Relaxed structures: HfTaGa

In HfTaGa, every Ga atom was replaced by Al, Zn or Ge. Each began in the structure of HfTaGa, and the atoms and the lattice relaxed within its symmetry.

HfTaGa (Ima2), relaxed in LDA (VASP):
{"group": "Ima2", "cell": {"a": 5.103, "b": 6.363, "c": 6.36}, "sites": [["Ga", "4a", 0, 0, 0.6491], ["Hf", "4b", 0.25, 0.652, 0.5007], ["Ta", "4b", 0.25, 0.1564, 0.3094]]}

HfTaGa (Ima2), relaxed in r2SCAN-L (VASP):
{"group": "Ima2", "cell": {"a": 5.159, "b": 6.475, "c": 6.469}, "sites": [["Ga", "4a", 0, 0, 0.6495], ["Hf", "4b", 0.25, 0.6536, 0.5], ["Ta", "4b", 0.25, 0.1559, 0.3096]]}

HfTaGa (Ima2), relaxed in r2SCAN+D3(BJ)-ATM+SOC (our DFT code):
{"group": "Ima2", "cell": {"a": 5.139, "b": 6.451, "c": 6.445}, "sites": [["Ga", "4a", 0, 0, 0.6494], ["Hf", "4b", 0.25, 0.6531, 0.5003], ["Ta", "4b", 0.25, 0.1559, 0.3095]]}

HfTaAl (Ima2), relaxed in PBEsol (our DFT code):
{"group": "Ima2", "cell": {"a": 5.161, "b": 6.507, "c": 6.488}, "sites": [["Al", "4a", 0, 0, 0.6478], ["Hf", "4b", 0.25, 0.6498, 0.5027], ["Ta", "4b", 0.25, 0.1569, 0.3085]]}

HfTaAl (Ima2), relaxed in LDA (VASP):
{"group": "Ima2", "cell": {"a": 5.133, "b": 6.452, "c": 6.431}, "sites": [["Al", "4a", 0, 0, 0.6475], ["Hf", "4b", 0.25, 0.6487, 0.5034], ["Ta", "4b", 0.25, 0.1572, 0.3082]]}

HfTaAl (Ima2), relaxed in r2SCAN+D3(BJ)-ATM+SOC (our DFT code):
{"group": "Ima2", "cell": {"a": 5.158, "b": 6.531, "c": 6.512}, "sites": [["Al", "4a", 0, 0, 0.6484], ["Hf", "4b", 0.25, 0.6512, 0.5021], ["Ta", "4b", 0.25, 0.1563, 0.3086]]}

HfTaAl (Ima2), relaxed in HSE06 (our DFT code):
{"group": "Ima2", "cell": {"a": 5.162, "b": 6.574, "c": 6.559}, "sites": [["Al", "4a", 0, 0, 0.6488], ["Hf", "4b", 0.25, 0.6525, 0.5019], ["Ta", "4b", 0.25, 0.1546, 0.3084]]}

HfTaZn (Ima2), relaxed in PBEsol (our DFT code):
{"group": "Ima2", "cell": {"a": 4.865, "b": 6.533, "c": 6.554}, "sites": [["Hf", "4b", 0.25, 0.658, 0.4999], ["Ta", "4b", 0.25, 0.1454, 0.3061], ["Zn", "4a", 0, 0, 0.6531]]}

HfTaZn (Ima2), relaxed in LDA (VASP):
{"group": "Ima2", "cell": {"a": 4.803, "b": 6.49, "c": 6.502}, "sites": [["Hf", "4b", 0.25, 0.6585, 0.4999], ["Ta", "4b", 0.25, 0.1453, 0.3057], ["Zn", "4a", 0, 0, 0.6535]]}

HfTaZn (Ima2), relaxed in r2SCAN+D3(BJ)-ATM+SOC (our DFT code):
{"group": "Ima2", "cell": {"a": 4.933, "b": 6.522, "c": 6.555}, "sites": [["Hf", "4b", 0.25, 0.657, 0.4999], ["Ta", "4b", 0.25, 0.146, 0.3067], ["Zn", "4a", 0, 0, 0.6525]]}

HfTaZn (Ima2), relaxed in HSE06 (our DFT code):
{"group": "Ima2", "cell": {"a": 4.925, "b": 6.606, "c": 6.657}, "sites": [["Hf", "4b", 0.25, 0.6588, 0.4997], ["Ta", "4b", 0.25, 0.1412, 0.3054], ["Zn", "4a", 0, 0, 0.6539]]}

HfTaGe (Ima2), relaxed in PBEsol (our DFT code):
{"group": "Ima2", "cell": {"a": 5.229, "b": 6.348, "c": 6.329}, "sites": [["Ge", "4a", 0, 0, 0.6499], ["Hf", "4b", 0.25, 0.6552, 0.4976], ["Ta", "4b", 0.25, 0.1606, 0.3116]]}

HfTaGe (Ima2), relaxed in LDA (VASP):
{"group": "Ima2", "cell": {"a": 5.214, "b": 6.307, "c": 6.286}, "sites": [["Ge", "4a", 0, 0, 0.6499], ["Hf", "4b", 0.25, 0.6546, 0.4981], ["Ta", "4b", 0.25, 0.1603, 0.3111]]}

HfTaGe (Ima2), relaxed in r2SCAN-L (VASP):
{"group": "Ima2", "cell": {"a": 5.261, "b": 6.397, "c": 6.379}, "sites": [["Ge", "4a", 0, 0, 0.6503], ["Hf", "4b", 0.25, 0.6559, 0.4974], ["Ta", "4b", 0.25, 0.16, 0.3115]]}

HfTaGe (Ima2), relaxed in r2SCAN+D3(BJ)-ATM+SOC (our DFT code):
{"group": "Ima2", "cell": {"a": 5.234, "b": 6.371, "c": 6.355}, "sites": [["Ge", "4a", 0, 0, 0.6502], ["Hf", "4b", 0.25, 0.6557, 0.4973], ["Ta", "4b", 0.25, 0.1602, 0.3116]]}

HfTaGe (Ima2), relaxed in HSE06 (our DFT code):
{"group": "Ima2", "cell": {"a": 5.269, "b": 6.391, "c": 6.368}, "sites": [["Ge", "4a", 0, 0, 0.6499], ["Hf", "4b", 0.25, 0.6561, 0.4972], ["Ta", "4b", 0.25, 0.161, 0.312]]}

HfTaAl (Ima2), held on the lattice of HfTaGa, relaxed in r2SCAN (our DFT code):
{"group": "Ima2", "cell": {"a": 5.158, "b": 6.47, "c": 6.465}, "sites": [["Al", "4a", 0, 0, 0.6482], ["Hf", "4b", 0.25, 0.6505, 0.502], ["Ta", "4b", 0.25, 0.1566, 0.3088]]}

HfTaAl (Ima2), held on the lattice of HfTaGa, relaxed in PBEsol (our DFT code):
{"group": "Ima2", "cell": {"a": 5.136, "b": 6.422, "c": 6.418}, "sites": [["Al", "4a", 0, 0, 0.6479], ["Hf", "4b", 0.25, 0.6494, 0.5025], ["Ta", "4b", 0.25, 0.1569, 0.3087]]}

HfTaAl (Ima2), held on the lattice of HfTaGa, relaxed in LDA (VASP):
{"group": "Ima2", "cell": {"a": 5.102, "b": 6.363, "c": 6.36}, "sites": [["Al", "4a", 0, 0, 0.6477], ["Hf", "4b", 0.25, 0.6484, 0.5031], ["Ta", "4b", 0.25, 0.1571, 0.3084]]}

HfTaAl (Ima2), held on the lattice of HfTaGa, relaxed in r2SCAN+D3(BJ)-ATM+SOC (our DFT code):
{"group": "Ima2", "cell": {"a": 5.139, "b": 6.45, "c": 6.445}, "sites": [["Al", "4a", 0, 0, 0.6484], ["Hf", "4b", 0.25, 0.6507, 0.5019], ["Ta", "4b", 0.25, 0.1565, 0.3088]]}

HfTaAl (Ima2), held on the lattice of HfTaGa, relaxed in HSE06 (our DFT code):
{"group": "Ima2", "cell": {"a": 5.147, "b": 6.503, "c": 6.497}, "sites": [["Al", "4a", 0, 0, 0.6488], ["Hf", "4b", 0.25, 0.6519, 0.5017], ["Ta", "4b", 0.25, 0.155, 0.3086]]}
